Relaxed structures from a DFT study of Ag on Al's site in AlN (P63mc)

They can include metastable forms and reference structures, such as a clean host or a free molecule. Learned potentials proposed many of the starting structures, and made any amorphous part.

A periodic cell (1 Ag, 31 Al and 32 N atoms, net moment 2 μB), relaxed in DD-RSH-CAM:
64
Lattice="7.7677 2.6908 -4.9791 -1.5535 8.0724 -4.9791 7.7677 2.6908 4.9791" pbc="T T T"
N 4.658 9.874 -8.05
N 7.772 9.854 -8.047
Al 3.104 8.97 -7.455
Al 6.211 8.975 -7.461
N 4.646 6.286 -5.56
N 7.732 6.523 -5.631
N 3.161 8.974 -5.563
N 6.207 8.998 -5.567
N 9.336 8.975 -5.569
N 10.877 11.644 -5.569
Al 4.598 4.507 -4.955
Ag 7.816 4.462 -5.016
Al 0.041 7.145 -4.974
Al 3.091 7.183 -4.982
Al 6.163 7.22 -4.956
Al 9.344 7.194 -4.959
Al 4.672 9.877 -4.968
Al 7.775 9.855 -4.982
Al 10.872 9.867 -4.968
Al 12.424 12.526 -4.958
N 1.552 4.481 -3.075
N 4.641 4.492 -3.061
N 10.89 4.485 -3.07
N 3.103 7.176 -3.082
N 6.2 7.188 -3.062
N 9.312 7.174 -3.071
N 12.407 7.19 -3.085
N 7.766 9.844 -3.099
N 4.662 9.868 -3.077
N 10.866 9.87 -3.071
N 13.958 9.876 -3.085
N 7.754 4.493 -2.837
Al 3.093 3.577 -2.479
Al 6.167 3.576 -2.451
Al 9.358 3.568 -2.472
Al 1.56 6.272 -2.486
Al 4.65 6.285 -2.479
Al 10.867 6.276 -2.483
Al 3.117 8.964 -2.486
Al 6.215 8.984 -2.478
Al 9.318 8.971 -2.476
Al 12.416 8.976 -2.48
Al 7.755 6.325 -2.449
N 1.811 0.744 -0.67
N 13.755 6.185 -0.654
N 3.104 3.578 -0.581
N 6.198 3.595 -0.557
N 9.333 3.579 -0.574
N 4.652 6.282 -0.585
N 7.753 6.291 -0.555
N 10.849 6.269 -0.59
N 9.344 8.916 -0.583
N 6.221 8.975 -0.579
Al 3.151 1.771 0.003
Al 4.644 4.495 0.006
Al 7.771 4.484 -0.001
Al 10.886 4.483 -0.004
Al 6.195 7.183 0.006
Al 9.32 7.157 0.013
N 7.776 4.48 1.922
N 10.892 4.494 1.88
Al 6.192 3.592 2.453
Al 9.364 3.561 2.481
Al 7.752 6.296 2.456

A periodic cell (1 Ag, 31 Al and 32 N atoms, charge -1, net moment 1 μB), relaxed in DD-RSH-CAM:
64
Lattice="7.7677 2.6908 -4.9791 -1.5535 8.0724 -4.9791 7.7677 2.6908 4.9791" pbc="T T T"
N 4.655 9.865 -8.053
N 7.775 9.852 -8.043
Al 3.106 8.97 -7.452
Al 6.21 8.97 -7.459
N 4.652 6.283 -5.561
N 7.756 6.563 -5.637
N 3.154 8.977 -5.56
N 6.199 9.014 -5.569
N 9.354 8.992 -5.561
N 10.87 11.619 -5.562
Ag 7.778 4.482 -4.978
Al 0.025 7.154 -4.973
Al 3.097 7.18 -4.983
Al 6.201 7.212 -4.981
Al 9.318 7.197 -4.978
Al 7.778 9.85 -4.982
Al 4.669 9.88 -4.969
Al 10.879 9.863 -4.965
Al 12.408 12.549 -4.979
N 1.558 4.483 -3.084
N 4.647 4.488 -3.071
N 10.89 4.484 -3.064
N 3.103 7.177 -3.083
N 6.204 7.185 -3.071
N 9.32 7.181 -3.073
N 12.408 7.192 -3.094
N 7.767 9.848 -3.094
N 4.663 9.861 -3.086
N 10.869 9.869 -3.064
N 13.958 9.875 -3.094
N 7.773 4.483 -2.824
Al -0.011 3.615 -2.479
Al 3.097 3.582 -2.485
Al 6.179 3.572 -2.467
Al 9.36 3.565 -2.46
Al 1.563 6.267 -2.475
Al 4.655 6.281 -2.494
Al 7.763 6.317 -2.467
Al 10.871 6.281 -2.48
Al 3.121 8.966 -2.475
Al 6.213 8.98 -2.484
Al 9.319 8.97 -2.472
Al 12.424 8.972 -2.479
N 1.806 0.749 -0.659
N 13.729 6.144 -0.661
N 3.106 3.585 -0.586
N 6.195 3.595 -0.566
N 9.337 3.578 -0.561
N 4.657 6.279 -0.595
N 7.751 6.29 -0.565
N 10.827 6.268 -0.59
N 9.337 8.923 -0.58
N 6.215 8.97 -0.586
Al 3.137 1.781 0.005
Al 4.645 4.494 0.002
Al 7.768 4.484 0.002
Al 10.893 4.483 -0.002
Al 6.198 7.183 0.001
Al 9.313 7.16 0.011
Al 12.39 7.166 -0.003
N 7.767 4.485 1.922
N 10.89 4.492 1.886
Al 6.184 3.582 2.501
Al 9.348 3.571 2.493

A periodic cell (1 Ag, 31 Al and 32 N atoms, charge -3, net moment 1 μB), relaxed in DD-RSH-CAM:
64
Lattice="7.7677 2.6908 -4.9791 -1.5535 8.0724 -4.9791 7.7677 2.6908 4.9791" pbc="T T T"
N 7.777 9.841 -8.039
N 4.643 9.856 -8.049
Al 6.204 8.964 -7.456
Al 3.089 8.97 -7.444
N 7.741 6.593 -5.747
N 4.632 6.284 -5.568
N 3.125 8.96 -5.554
N 6.184 9.003 -5.568
N 9.362 8.961 -5.554
N 10.893 11.613 -5.555
Al 9.279 7.143 -4.983
Al -0.003 7.192 -4.983
Al 3.084 7.178 -4.977
Al 6.214 7.171 -4.992
Al 7.783 9.819 -4.978
Al 4.642 9.857 -4.967
Al 10.873 9.856 -4.967
Al 12.425 12.591 -4.984
Ag 7.752 4.491 -4.86
N 1.575 4.482 -3.102
N 4.642 4.481 -3.072
N 10.892 4.471 -3.06
N 3.098 7.169 -3.077
N 6.198 7.178 -3.072
N 9.312 7.181 -3.068
N 12.377 7.205 -3.106
N 4.662 9.835 -3.099
N 7.754 9.819 -3.103
N 10.851 9.87 -3.068
N 13.919 9.879 -3.11
Al 3.093 3.579 -2.489
Al 1.553 6.247 -2.465
Al 4.655 6.271 -2.499
Al 7.758 6.279 -2.456
Al 10.863 6.272 -2.477
Al 3.124 8.967 -2.466
Al 6.204 8.97 -2.489
Al 9.303 8.969 -2.466
Al 12.403 8.972 -2.484
Al 6.195 3.575 -2.449
Al 9.34 3.566 -2.434
N 7.77 4.467 -2.344
N 1.806 0.738 -0.758
N 13.698 6.132 -0.759
N 3.08 3.577 -0.595
N 4.65 6.273 -0.604
N 10.823 6.27 -0.589
N 9.329 8.941 -0.575
N 6.201 8.982 -0.595
N 6.1 3.541 -0.527
N 9.423 3.517 -0.518
N 7.742 6.382 -0.531
Al 7.762 4.476 -0.246
Al 3.078 1.771 -0.004
Al 4.612 4.481 0.002
Al 10.913 4.477 0.001
Al 6.184 7.202 -0.001
Al 9.311 7.178 0.009
Al 12.424 7.161 -0.013
N 7.755 4.482 1.798
N 10.899 4.502 1.876
Al 6.193 3.588 2.428
Al 9.316 3.579 2.425
Al 7.747 6.283 2.423

A periodic cell (32 Al and 32 N atoms), relaxed in HSE06:
64
Lattice="7.7677 2.6908 -4.9791 -1.5535 8.0724 -4.9791 7.7677 2.6908 4.9791" pbc="T T T"
N 4.661 9.866 -8.05
N 7.768 9.866 -8.05
Al 3.107 8.969 -7.46
Al 6.214 8.969 -7.46
N 4.661 6.279 -5.56
N 7.768 6.279 -5.56
N 3.107 8.969 -5.56
N 6.214 8.969 -5.56
N 9.321 8.969 -5.56
N 10.875 11.66 -5.56
Al 4.661 4.485 -4.971
Al 7.768 4.485 -4.971
Al 0 7.175 -4.971
Al 3.107 7.175 -4.971
Al 6.214 7.176 -4.971
Al 9.321 7.176 -4.971
Al 4.661 9.866 -4.971
Al 7.768 9.866 -4.971
Al 10.875 9.866 -4.971
Al 12.428 12.557 -4.971
N 1.554 4.485 -3.071
N 4.661 4.485 -3.071
N 7.768 4.485 -3.071
N 10.875 4.485 -3.071
N 3.107 7.175 -3.071
N 6.214 7.176 -3.071
N 9.321 7.176 -3.071
N 12.428 7.176 -3.071
N 4.661 9.866 -3.071
N 7.768 9.866 -3.071
N 10.875 9.866 -3.071
N 13.982 9.866 -3.071
Al 0 3.588 -2.481
Al 3.107 3.588 -2.481
Al 6.214 3.588 -2.481
Al 9.321 3.588 -2.481
Al 1.554 6.279 -2.481
Al 4.661 6.279 -2.481
Al 7.768 6.279 -2.481
Al 10.875 6.279 -2.481
Al 3.107 8.969 -2.481
Al 6.214 8.969 -2.481
Al 9.321 8.969 -2.481
Al 12.428 8.969 -2.481
N 1.554 0.897 -0.581
N 3.107 3.588 -0.581
N 6.214 3.588 -0.581
N 9.321 3.588 -0.581
N 4.661 6.279 -0.581
N 7.768 6.279 -0.581
N 10.875 6.279 -0.581
N 13.982 6.279 -0.581
N 6.214 8.969 -0.581
N 9.321 8.969 -0.581
Al 3.107 1.794 0.008
Al 4.661 4.485 0.008
Al 7.768 4.485 0.008
Al 10.875 4.485 0.008
Al 6.214 7.176 0.008
Al 9.321 7.175 0.008
N 7.768 4.485 1.908
N 10.875 4.485 1.909
Al 6.214 3.588 2.498
Al 9.321 3.588 2.498

A periodic cell (1 Ag, 31 Al and 32 N atoms, charge +2), relaxed in HSE06:
64
Lattice="7.7677 2.6908 -4.9791 -1.5535 8.0724 -4.9791 7.7677 2.6908 4.9791" pbc="T T T"
N 7.767 9.849 -8.027
N 4.653 9.879 -8.043
Al 6.202 8.974 -7.453
Al 3.102 8.97 -7.45
N 4.626 6.297 -5.563
N 7.683 6.468 -5.609
N 3.14 8.979 -5.556
N 6.202 8.994 -5.556
N 9.308 8.97 -5.557
N 10.867 11.67 -5.558
Ag 7.826 4.449 -5.092
Al 3.08 7.19 -4.965
Al 4.663 9.886 -4.967
Al 7.758 9.861 -4.964
Al 10.868 9.87 -4.952
Al 4.559 4.544 -4.935
Al 0.024 7.093 -4.927
Al 6.111 7.233 -4.935
Al 9.348 7.19 -4.937
Al 12.428 12.526 -4.937
N 1.537 4.479 -3.065
N 4.641 4.498 -3.055
N 3.091 7.184 -3.068
N 6.193 7.187 -3.054
N 9.306 7.176 -3.064
N 12.397 7.198 -3.09
N 4.656 9.883 -3.065
N 7.76 9.863 -3.064
N 10.853 9.878 -3.066
N 13.946 9.882 -3.089
N 7.803 4.464 -2.984
N 10.889 4.494 -3.048
Al 9.39 3.547 -2.453
Al 3.089 3.587 -2.472
Al 6.158 3.573 -2.467
Al 1.558 6.271 -2.477
Al 4.635 6.293 -2.47
Al 7.752 6.335 -2.468
Al 10.864 6.287 -2.474
Al 3.115 8.968 -2.478
Al 6.205 8.986 -2.471
Al 9.318 8.973 -2.47
Al 12.401 8.984 -2.484
N 1.769 0.773 -0.58
N 3.091 3.583 -0.574
N 6.207 3.608 -0.574
N 9.32 3.587 -0.56
N 4.636 6.292 -0.582
N 7.745 6.274 -0.574
N 10.847 6.276 -0.578
N 13.774 6.256 -0.63
N 9.328 8.936 -0.576
N 6.21 8.985 -0.574
Al 4.639 4.511 -0.003
Al 7.767 4.485 0.02
Al 10.874 4.495 0.015
Al 6.18 7.181 -0.003
Al 9.305 7.163 0.013
Al 3.191 1.814 0.051
N 10.874 4.492 1.914
N 7.764 4.486 1.973
Al 6.159 3.603 2.435
Al 7.726 6.318 2.434
Al 9.352 3.57 2.467

A periodic cell (1 Ag, 31 Al and 32 N atoms, charge +1, atomic moments summing to 2.2 μB), relaxed in HSE06:
64
Lattice="7.7677 2.6908 -4.9791 -1.5535 8.0724 -4.9791 7.7677 2.6908 4.9791" pbc="T T T"
N 4.658 9.866 -8.046
N 7.772 9.861 -8.044
Al 3.102 8.964 -7.461
Al 6.213 8.971 -7.457
N 4.656 6.28 -5.56
N 7.765 6.502 -5.643
N 3.124 8.967 -5.566
N 6.21 8.986 -5.565
N 9.333 8.978 -5.566
N 10.872 11.645 -5.567
Al 4.603 4.506 -4.952
Ag 7.764 4.486 -4.983
Al 3.099 7.18 -4.972
Al 6.166 7.214 -4.952
Al 9.363 7.207 -4.951
Al 4.664 9.865 -4.975
Al 7.772 9.852 -4.975
Al 10.876 9.865 -4.966
Al 12.421 12.503 -4.951
N 1.561 4.488 -3.087
N 4.654 4.486 -3.064
N 10.881 4.483 -3.065
N 3.107 7.175 -3.078
N 6.21 7.18 -3.065
N 9.32 7.178 -3.067
N 12.41 7.185 -3.084
N 4.661 9.858 -3.087
N 7.765 9.853 -3.085
N 10.87 9.868 -3.071
N 13.964 9.876 -3.085
N 7.768 4.484 -2.856
Al 3.099 3.585 -2.483
Al 1.565 6.272 -2.483
Al 4.656 6.281 -2.481
Al 10.872 6.278 -2.478
Al 3.118 8.961 -2.484
Al 6.212 8.977 -2.483
Al 9.322 8.975 -2.481
Al 12.422 8.972 -2.483
Al 6.171 3.565 -2.447
Al 9.365 3.562 -2.444
Al 7.765 6.327 -2.447
N 1.744 0.786 -0.664
N 13.786 6.168 -0.663
N 3.107 3.587 -0.582
N 6.198 3.587 -0.558
N 9.336 3.578 -0.555
N 4.654 6.281 -0.587
N 7.759 6.292 -0.558
N 10.858 6.273 -0.586
N 6.214 8.969 -0.582
N 9.33 8.955 -0.586
Al 3.162 1.813 0.027
Al 4.651 4.499 0.005
Al 7.769 4.484 -0.013
Al 10.889 4.487 0.003
Al 6.196 7.176 0.005
Al 9.324 7.172 0.004
Al 7.778 9.808 0.028
N 7.763 4.487 1.913
N 10.884 4.492 1.894
Al 6.19 3.58 2.427
Al 9.337 3.578 2.424
Al 7.762 6.302 2.427

A periodic cell (1 Ag, 31 Al and 32 N atoms, atomic moments summing to 1.5 μB), relaxed in HSE06:
64
Lattice="7.7677 2.6908 -4.9791 -1.5535 8.0724 -4.9791 7.7677 2.6908 4.9791" pbc="T T T"
N 4.659 9.873 -8.051
N 7.773 9.853 -8.043
Al 3.106 8.97 -7.455
Al 6.211 8.973 -7.459
N 4.644 6.287 -5.56
N 7.729 6.507 -5.629
N 3.156 8.975 -5.562
N 6.206 8.998 -5.566
N 9.336 8.973 -5.567
N 10.879 11.645 -5.566
Al 4.602 4.506 -4.957
Ag 7.815 4.463 -5.019
Al 0.036 7.142 -4.968
Al 3.09 7.184 -4.98
Al 6.165 7.217 -4.959
Al 9.337 7.188 -4.961
Al 4.67 9.878 -4.968
Al 7.774 9.853 -4.979
Al 10.873 9.866 -4.966
Al 12.426 12.535 -4.96
N 1.552 4.48 -3.077
N 4.643 4.491 -3.062
N 10.89 4.485 -3.066
N 3.102 7.177 -3.08
N 6.201 7.186 -3.063
N 9.314 7.174 -3.072
N 12.407 7.191 -3.087
N 7.765 9.847 -3.093
N 4.663 9.869 -3.078
N 10.866 9.87 -3.069
N 13.956 9.875 -3.088
N 7.764 4.487 -2.858
Al 3.095 3.579 -2.48
Al 6.174 3.577 -2.458
Al 9.358 3.567 -2.468
Al 1.561 6.269 -2.483
Al 4.651 6.285 -2.482
Al 7.757 6.319 -2.457
Al 10.868 6.277 -2.481
Al 3.119 8.965 -2.483
Al 6.213 8.982 -2.478
Al 9.318 8.969 -2.475
Al 12.417 8.975 -2.48
N 1.8 0.751 -0.659
N 13.769 6.197 -0.652
N 3.103 3.579 -0.582
N 6.198 3.596 -0.561
N 9.337 3.577 -0.568
N 4.651 6.282 -0.587
N 7.753 6.29 -0.56
N 10.849 6.27 -0.588
N 9.34 8.92 -0.583
N 6.219 8.975 -0.58
Al 3.151 1.778 0.01
Al 4.644 4.495 0.003
Al 7.772 4.483 -0.007
Al 10.889 4.485 -0.001
Al 6.195 7.183 0.003
Al 9.318 7.158 0.011
N 7.774 4.481 1.918
N 10.89 4.493 1.886
Al 6.19 3.593 2.456
Al 9.358 3.565 2.482
Al 7.75 6.297 2.459

A periodic cell (1 Ag, 31 Al and 32 N atoms, charge -1, atomic moments summing to 0.8 μB), relaxed in HSE06:
64
Lattice="7.7677 2.6908 -4.9791 -1.5535 8.0724 -4.9791 7.7677 2.6908 4.9791" pbc="T T T"
N 4.655 9.864 -8.051
N 7.775 9.851 -8.041
Al 3.105 8.971 -7.451
Al 6.21 8.97 -7.458
N 4.649 6.284 -5.56
N 7.754 6.554 -5.636
N 3.149 8.978 -5.559
N 6.199 9.011 -5.568
N 9.354 8.988 -5.56
N 10.873 11.621 -5.561
Ag 7.778 4.482 -4.981
Al 0.02 7.154 -4.97
Al 3.094 7.182 -4.981
Al 6.198 7.209 -4.978
Al 9.317 7.192 -4.975
Al 7.778 9.849 -4.982
Al 4.668 9.88 -4.969
Al 10.879 9.863 -4.963
Al 12.411 12.552 -4.977
N 1.558 4.482 -3.083
N 4.647 4.487 -3.07
N 10.892 4.484 -3.062
N 3.103 7.177 -3.082
N 6.204 7.185 -3.069
N 9.321 7.182 -3.071
N 12.409 7.192 -3.093
N 7.767 9.849 -3.093
N 4.664 9.862 -3.086
N 10.868 9.869 -3.062
N 13.958 9.874 -3.093
N 7.775 4.483 -2.838
Al -0.011 3.612 -2.481
Al 3.098 3.583 -2.484
Al 6.185 3.575 -2.472
Al 9.356 3.567 -2.463
Al 1.563 6.266 -2.473
Al 4.656 6.28 -2.493
Al 7.764 6.311 -2.47
Al 10.872 6.281 -2.479
Al 3.122 8.966 -2.474
Al 6.213 8.979 -2.483
Al 9.318 8.97 -2.471
Al 12.424 8.971 -2.478
N 1.798 0.753 -0.658
N 13.736 6.15 -0.662
N 3.106 3.586 -0.585
N 6.194 3.594 -0.568
N 9.341 3.576 -0.562
N 4.656 6.28 -0.595
N 7.751 6.292 -0.566
N 10.83 6.269 -0.588
N 9.334 8.926 -0.579
N 6.214 8.969 -0.585
Al 3.134 1.785 0.009
Al 4.646 4.493 0.001
Al 7.769 4.483 -0.009
Al 10.895 4.483 -0.002
Al 6.198 7.182 0.001
Al 9.313 7.16 0.011
Al 12.393 7.169 -0.001
N 7.767 4.485 1.913
N 10.889 4.492 1.887
Al 6.187 3.583 2.498
Al 9.345 3.572 2.491

A periodic cell (1 Ag, 31 Al and 32 N atoms, charge -2), relaxed in HSE06:
64
Lattice="7.7677 2.6908 -4.9791 -1.5535 8.0724 -4.9791 7.7677 2.6908 4.9791" pbc="T T T"
N 4.645 9.861 -8.057
N 7.767 9.851 -8.052
Al 3.092 8.972 -7.453
Al 6.202 8.969 -7.463
N 7.745 6.549 -5.685
N 4.638 6.279 -5.561
N 3.137 8.969 -5.561
N 6.19 9.005 -5.573
N 9.35 8.973 -5.564
N 10.874 11.613 -5.563
Al 3.086 7.178 -4.983
Al 6.207 7.189 -4.991
Al 9.291 7.166 -4.986
Al 7.775 9.835 -4.981
Al 4.654 9.868 -4.966
Al 10.871 9.855 -4.968
Al 12.41 12.57 -4.989
Ag 7.767 4.474 -4.864
N 1.561 4.481 -3.089
N 4.643 4.482 -3.076
N 10.881 4.475 -3.07
N 3.094 7.17 -3.082
N 6.202 7.175 -3.076
N 9.308 7.175 -3.075
N 12.389 7.193 -3.096
N 4.657 9.847 -3.09
N 7.755 9.832 -3.101
N 10.858 9.868 -3.067
N 13.936 9.875 -3.096
N 7.761 4.475 -2.644
Al 3.094 3.579 -2.487
Al 6.191 3.576 -2.454
Al 1.548 6.26 -2.477
Al 4.653 6.274 -2.501
Al 7.758 6.284 -2.453
Al 10.86 6.272 -2.483
Al 3.114 8.965 -2.476
Al 6.204 8.97 -2.491
Al 9.305 8.965 -2.476
Al 12.413 8.967 -2.478
Al 9.33 3.572 -2.448
N 1.789 0.749 -0.711
N 13.729 6.147 -0.707
N 3.092 3.58 -0.59
N 4.651 6.274 -0.601
N 10.821 6.266 -0.593
N 9.33 8.928 -0.583
N 6.202 8.969 -0.593
N 9.37 3.549 -0.542
N 6.146 3.568 -0.546
N 7.743 6.331 -0.545
Al 7.76 4.478 -0.117
Al 3.101 1.771 -0.007
Al 4.627 4.485 0.006
Al 10.896 4.478 -0.001
Al 6.189 7.188 0.006
Al 9.307 7.165 0.014
Al 12.405 7.157 -0.012
Al 7.774 9.864 -0.009
N 7.756 4.482 1.836
N 10.886 4.496 1.88
Al 6.198 3.589 2.47
Al 9.315 3.578 2.463
Al 7.748 6.277 2.471

A periodic cell (1 Ag, 31 Al and 32 N atoms, charge +4), relaxed in HSE06:
64
Lattice="7.7677 2.6908 -4.9791 -1.5535 8.0724 -4.9791 7.7677 2.6908 4.9791" pbc="T T T"
N 4.62 9.886 -7.99
N 7.757 9.873 -7.995
Al 6.191 8.96 -7.408
N 7.693 6.439 -5.677
N 4.616 6.327 -5.553
N 9.329 8.941 -5.561
N 6.179 8.995 -5.563
N 10.9 11.665 -5.558
N 3.083 8.971 -5.548
Al 6.175 7.221 -4.97
Al 9.245 7.158 -4.963
Al 7.771 9.743 -4.999
Al 4.647 9.782 -4.964
Al 3.056 7.213 -4.945
Al 10.819 9.848 -4.947
Al 4.367 4.697 -4.816
Al 12.432 12.216 -4.792
Ag 7.247 4.72 -4.563
N 1.549 4.505 -3.092
N 3.089 7.191 -3.064
N 6.19 7.197 -3.066
N 9.286 7.174 -3.067
N 12.361 7.217 -3.077
N 7.74 9.846 -3.108
N 4.644 9.875 -3.059
N 10.836 9.884 -3.062
N 13.918 9.906 -3.091
N 4.641 4.486 -3.014
N 10.848 4.484 -3.009
Al 3.032 3.57 -2.457
N 7.724 4.447 -2.478
Al 4.647 6.331 -2.461
Al 10.84 6.317 -2.475
Al 3.123 8.967 -2.461
Al 6.202 8.995 -2.488
Al 9.289 8.978 -2.497
Al 12.393 8.998 -2.475
Al 10.8 11.644 -2.451
Al 1.582 6.26 -2.446
Al 7.743 6.358 -2.413
Al 6.117 3.547 -2.303
Al 9.344 3.559 -2.345
N 1.751 0.862 -0.643
N 3.03 3.572 -0.573
N 4.61 6.306 -0.587
N 10.895 6.3 -0.588
N 7.748 6.393 -0.551
N 6.201 8.955 -0.569
N 9.325 8.959 -0.584
N 6.082 3.562 -0.367
N 9.386 3.562 -0.386
Al 7.728 4.558 -0.289
Al 10.98 4.543 -0.008
Al 4.505 4.565 -0.002
Al 6.162 7.12 0.025
Al 9.316 7.155 0.02
Al 3.318 1.926 0.147
Al 7.775 9.467 0.187
Al 9.292 3.602 1.675
N 7.743 4.566 1.727
Al 6.187 3.634 1.776
N 10.878 4.513 1.883
Al 7.726 6.304 2.435
N 8.409 3.551 4.1

A periodic cell (1 Ag, 31 Al and 32 N atoms, charge -4), relaxed in HSE06:
64
Lattice="7.7677 2.6908 -4.9791 -1.5535 8.0724 -4.9791 7.7677 2.6908 4.9791" pbc="T T T"
N 4.682 9.816 -8.018
N 7.774 9.812 -8.035
Al 3.119 8.961 -7.415
Al 6.291 8.834 -7.348
N 7.735 7.199 -6.16
N 4.648 6.284 -5.564
N 3.085 8.959 -5.522
N 9.403 8.998 -5.47
N 6.126 9.055 -5.474
N 10.915 11.633 -5.536
Al 4.702 4.473 -4.983
Al 6.32 7.093 -4.971
Al 9.162 7.068 -4.976
Al 0.008 7.165 -4.967
Ag 7.754 4.759 -4.926
Al 3.086 7.164 -4.945
Al 7.779 9.803 -4.949
Al 4.597 9.871 -4.916
Al 10.901 9.87 -4.938
Al 12.453 12.572 -4.949
N 1.642 4.449 -3.22
N 13.863 9.842 -3.226
N 4.671 4.46 -3.07
N 10.866 4.455 -3.053
N 12.385 7.184 -3.081
N 7.748 9.838 -3.068
N 3.049 7.135 -3.048
N 6.149 7.209 -3.025
N 9.35 7.209 -3.025
N 4.621 9.855 -3.047
N 10.865 9.877 -3.041
Al 7.756 6.196 -2.66
Al 3.101 3.571 -2.501
Al 4.629 6.266 -2.502
Al 10.863 6.263 -2.479
Al 3.099 8.933 -2.452
Al 6.186 8.98 -2.483
Al 9.31 8.976 -2.474
Al 12.411 8.963 -2.483
Al 6.183 3.515 -2.403
Al 9.355 3.505 -2.397
N 7.769 4.364 -2.351
Al 1.468 6.126 -2.369
N 1.695 0.765 -0.685
N 13.823 6.164 -0.678
N 3.053 3.575 -0.605
N 10.887 6.244 -0.602
N 4.633 6.254 -0.619
N 7.757 6.348 -0.588
N 6.214 8.986 -0.595
N 9.333 8.956 -0.591
N 6.063 3.549 -0.504
N 9.44 3.513 -0.492
Al 7.76 4.459 -0.295
Al 6.186 7.181 -0.091
Al 9.339 7.162 -0.086
Al 3.031 1.777 0.007
Al 4.575 4.485 0.018
Al 10.926 4.468 0.03
N 7.755 4.469 1.792
N 10.909 4.475 1.912
Al 7.751 6.315 2.244
Al 6.207 3.6 2.471
Al 9.3 3.587 2.465

A periodic cell (1 Ag, 31 Al and 32 N atoms, charge -3, atomic moments summing to 0.5 μB), relaxed in HSE06:
64
Lattice="7.7677 2.6908 -4.9791 -1.5535 8.0724 -4.9791 7.7677 2.6908 4.9791" pbc="T T T"
N 7.777 9.84 -8.044
N 4.642 9.856 -8.047
Al 6.205 8.965 -7.454
Al 3.088 8.969 -7.443
N 7.741 6.582 -5.75
N 4.632 6.285 -5.566
N 3.122 8.959 -5.553
N 6.182 9 -5.567
N 9.36 8.959 -5.555
N 10.895 11.616 -5.554
Al 9.279 7.139 -4.982
Al -0.006 7.194 -4.986
Al 3.083 7.178 -4.972
Al 6.214 7.168 -4.989
Al 7.782 9.818 -4.981
Al 4.64 9.857 -4.966
Al 10.869 9.858 -4.961
Al 12.429 12.594 -4.981
Ag 7.752 4.493 -4.852
N 1.574 4.483 -3.105
N 4.641 4.479 -3.072
N 10.891 4.47 -3.061
N 3.099 7.168 -3.072
N 6.196 7.179 -3.072
N 9.314 7.18 -3.069
N 12.377 7.204 -3.105
N 4.664 9.833 -3.097
N 7.754 9.822 -3.105
N 10.851 9.868 -3.062
N 13.92 9.881 -3.109
Al 3.091 3.579 -2.489
Al 6.196 3.577 -2.452
Al 1.551 6.246 -2.466
Al 4.657 6.268 -2.495
Al 7.758 6.279 -2.462
Al 10.864 6.271 -2.477
Al 3.124 8.968 -2.465
Al 6.207 8.97 -2.487
Al 9.299 8.968 -2.466
Al 12.406 8.971 -2.482
Al 9.341 3.563 -2.438
N 7.773 4.467 -2.344
N 1.796 0.746 -0.76
N 13.708 6.139 -0.76
N 3.08 3.578 -0.595
N 4.645 6.275 -0.601
N 10.829 6.271 -0.59
N 9.33 8.943 -0.576
N 6.2 8.981 -0.594
N 6.1 3.542 -0.527
N 9.423 3.518 -0.518
N 7.742 6.381 -0.532
Al 7.761 4.477 -0.241
Al 3.075 1.775 -0.003
Al 4.611 4.483 0.002
Al 10.914 4.479 0
Al 6.182 7.2 -0.002
Al 9.313 7.178 0.006
Al 12.428 7.164 -0.01
N 7.755 4.481 1.792
N 10.9 4.503 1.876
Al 6.196 3.589 2.422
Al 9.315 3.582 2.419
Al 7.748 6.28 2.416

A periodic cell (1 Ag, 31 Al and 32 N atoms, charge +3, atomic moments summing to 0.7 μB), relaxed in HSE06:
64
Lattice="7.7677 2.6908 -4.9791 -1.5535 8.0724 -4.9791 7.7677 2.6908 4.9791" pbc="T T T"
N 4.611 9.881 -7.984
N 7.751 9.84 -7.94
Al 3.019 8.958 -7.426
Al 6.189 8.952 -7.394
N 7.686 6.427 -5.674
N 4.609 6.318 -5.549
N 9.322 8.947 -5.543
N 3.084 8.971 -5.544
N 6.176 8.978 -5.544
N 10.891 11.667 -5.541
Al 6.176 7.195 -4.957
Al 9.24 7.156 -4.965
Al 4.644 9.785 -4.97
Al 7.76 9.787 -4.996
Al 3.047 7.208 -4.944
Al 10.816 9.85 -4.937
Al 4.365 4.69 -4.81
Al 0.014 6.907 -4.787
Al 12.432 12.228 -4.791
Ag 7.425 4.548 -4.719
N 1.536 4.497 -3.086
N 3.077 7.197 -3.056
N 6.175 7.208 -3.062
N 9.279 7.175 -3.072
N 12.346 7.22 -3.088
N 4.639 9.884 -3.059
N 7.733 9.861 -3.106
N 10.826 9.883 -3.051
N 13.905 9.905 -3.091
N 4.619 4.491 -3.007
N 10.86 4.498 -2.982
N 7.711 4.451 -2.571
Al 3.022 3.565 -2.45
Al 4.639 6.336 -2.458
Al 7.726 6.339 -2.454
Al 10.833 6.316 -2.464
Al 6.2 9.007 -2.474
Al 9.275 8.974 -2.484
Al 12.384 8.996 -2.474
Al 9.332 3.559 -2.368
Al 1.568 6.254 -2.433
Al 3.115 8.978 -2.448
Al 6.117 3.562 -2.34
N 3.028 3.567 -0.568
N 4.611 6.316 -0.583
N 10.885 6.298 -0.575
N 7.74 6.392 -0.592
N 9.319 8.946 -0.573
N 6.21 8.98 -0.556
N 6.078 3.562 -0.402
N 9.362 3.572 -0.434
N 1.832 0.688 -0.321
Al 7.729 4.564 -0.278
Al 10.935 4.525 -0.002
Al 4.5 4.563 -0.018
Al 6.175 7.141 0.019
Al 9.292 7.163 0.018
Al 3.275 1.898 0.152
N 7.69 4.61 1.64
Al 6.173 3.644 1.761
Al 9.225 3.642 1.858
N 10.859 4.51 1.883
Al 7.71 6.302 2.437
N 8.781 3.657 3.828
